Relaxed structures: Sc3CoZn2

Films of Sc3CoZn2 with (110) faces were cut to different thicknesses. Each has the bulk's composition, and bare surfaces. Indices refer to the conventional cell of the ordered crystal (P4/mmm). The in-plane lattice was held at the bulk's, and all atoms relaxed.

The (110) surface of Sc3CoZn2 (P4/mmm), 4.5 Å film, spin-polarized, relaxed in PBEsol:
12
Lattice="9.9224 0 0 0 4.5138 0 0 0 15.2511" pbc="T T F"
Sc 0 2.257 6.481
Sc 3.51 2.257 6.467
Sc 6.412 2.257 6.467
Zn 1.758 0 6.679
Zn 8.164 0 6.679
Co 4.961 0 6.824
Co 4.961 2.257 8.427
Zn 1.758 2.257 8.573
Zn 8.164 2.257 8.573
Sc 0 0 8.77
Sc 3.51 0 8.784
Sc 6.412 0 8.784

The (110) surface of Sc3CoZn2 (P4/mmm), 4.5 Å film, spin-polarized, relaxed in r2SCAN (doubtful):
12
Lattice="9.9772 0 0 0 4.5956 0 0 0 15.2511" pbc="T T F"
Sc 3.534 2.298 6.42
Sc 6.443 2.298 6.42
Sc 0 2.298 6.505
Zn 1.813 0 6.676
Co 4.989 0 6.749
Zn 8.164 0 6.676
Co 4.989 2.298 8.502
Zn 1.813 2.298 8.575
Zn 8.164 2.298 8.575
Sc 0 0 8.746
Sc 3.534 0 8.832
Sc 6.443 0 8.832

The (110) surface of Sc3CoZn2 (P4/mmm), 6.8 Å film, spin-polarized, relaxed in PBEsol:
18
Lattice="9.9224 0 0 0 4.5138 0 0 0 17.5023" pbc="T T F"
Sc 0 2.257 6.471
Sc 3.487 2.257 6.504
Sc 6.436 2.257 6.504
Zn 1.744 0 6.592
Zn 8.179 0 6.592
Co 4.961 0 6.766
Sc 0 0 8.751
Sc 3.491 0 8.751
Sc 6.432 0 8.751
Zn 1.735 2.257 8.751
Co 4.961 2.257 8.751
Zn 8.188 2.257 8.751
Co 4.961 0 10.737
Zn 1.744 0 10.91
Zn 8.179 0 10.91
Sc 0 2.257 11.032
Sc 3.487 2.257 10.998
Sc 6.436 2.257 10.998

The (110) surface of Sc3CoZn2 (P4/mmm), 6.8 Å film, spin-polarized, relaxed in r2SCAN (doubtful):
18
Lattice="9.9772 0 0 0 4.5956 0 0 0 17.5023" pbc="T T F"
Sc 0 2.298 6.412
Zn 1.734 0 6.549
Zn 8.243 0 6.549
Sc 3.451 2.298 6.459
Sc 6.526 2.298 6.459
Co 4.989 0 6.655
Sc 0 0 8.751
Sc 3.485 0 8.751
Sc 6.492 0 8.751
Zn 1.731 2.298 8.751
Co 4.989 2.298 8.751
Zn 8.247 2.298 8.751
Co 4.989 0 10.847
Zn 1.734 0 10.953
Zn 8.243 0 10.953
Sc 3.451 2.298 11.043
Sc 6.526 2.298 11.043
Sc 0 2.298 11.09

The (110) surface of Sc3CoZn2 (P4/mmm), 9.0 Å film, spin-polarized, relaxed in PBEsol:
24
Lattice="9.9224 0 0 0 4.5138 0 0 0 19.7534" pbc="T T F"
Sc 0 2.257 6.412
Sc 3.506 2.257 6.484
Sc 6.417 2.257 6.484
Zn 1.749 0 6.624
Zn 8.173 0 6.624
Co 4.961 0 6.84
Zn 1.702 2.257 8.615
Zn 8.22 2.257 8.615
Co 4.961 2.257 8.662
Sc 0 0 8.763
Sc 3.472 0 8.795
Sc 6.451 0 8.795
Sc 0 2.257 10.991
Sc 3.472 2.257 10.958
Sc 6.451 2.257 10.958
Zn 1.702 0 11.138
Co 4.961 0 11.092
Zn 8.22 0 11.138
Co 4.961 2.257 12.913
Zn 1.749 2.257 13.13
Zn 8.173 2.257 13.13
Sc 0 0 13.341
Sc 3.506 0 13.269
Sc 6.417 0 13.269

The (110) surface of Sc3CoZn2 (P4/mmm), 9.0 Å film, spin-polarized, relaxed in r2SCAN:
24
Lattice="9.9772 0 0 0 4.5956 0 0 0 19.7534" pbc="T T F"
Sc 0 2.298 6.399
Sc 3.51 2.298 6.381
Sc 6.467 2.298 6.381
Zn 1.747 0 6.569
Zn 8.23 0 6.569
Co 4.989 0 6.69
Zn 1.746 2.298 8.599
Zn 8.231 2.298 8.599
Sc 0 0 8.749
Co 4.989 2.298 8.665
Sc 3.473 0 8.756
Sc 6.504 0 8.756
Sc 0 2.298 11.005
Sc 3.473 2.298 10.997
Sc 6.504 2.298 10.997
Co 4.989 0 11.088
Zn 1.746 0 11.154
Zn 8.231 0 11.154
Co 4.989 2.298 13.064
Zn 1.747 2.298 13.185
Zn 8.23 2.298 13.185
Sc 0 0 13.355
Sc 3.51 0 13.372
Sc 6.467 0 13.372
